Relaxed structures: AgBF5

In AgBF5, a fraction x of the Ag atoms was replaced by Cu. Every composition used one cell of 14 atoms with 2 of these sites, and the atoms and the lattice relaxed.

AgBF5 (P4/n), relaxed in r2SCAN (VASP):
{"group": "P4/n", "origin": 2, "cell": {"a": 6.604, "c": 4.026}, "sites": [["Ag", "2c", 0.25, 0.25, 0.8121], ["B", "2a", 0.25, 0.75, 0], ["F", "2c", 0.25, 0.25, 0.3121], ["F", "8g", 0.0943, 0.6705, 0.2001]]}

AgBF5 (P4/n), relaxed in PBEsol (GPAW):
{"group": "P4/n", "origin": 2, "cell": {"a": 6.66, "c": 4.032}, "sites": [["Ag", "2c", 0.25, 0.25, 0.8258], ["B", "2a", 0.25, 0.75, 0], ["F", "2c", 0.25, 0.25, 0.3253], ["F", "8g", 0.0923, 0.6777, 0.2003]]}

CuAgB2F10 (P4), spin-polarized, relaxed in PBEsol (GPAW):
{"group": "P4", "cell": {"a": 6.527, "c": 3.927}, "sites": [["Ag", "1a", 0, 0, 0.8249], ["B", "2c", 0, 0.5, 0.0005], ["Cu", "1b", 0.5, 0.5, 0.1848], ["F", "1a", 0, 0, 0.3242], ["F", "1b", 0.5, 0.5, 0.686], ["F", "4d", 0.0663, 0.3384, 0.7919], ["F", "4d", 0.1679, 0.5629, 0.2028]]}
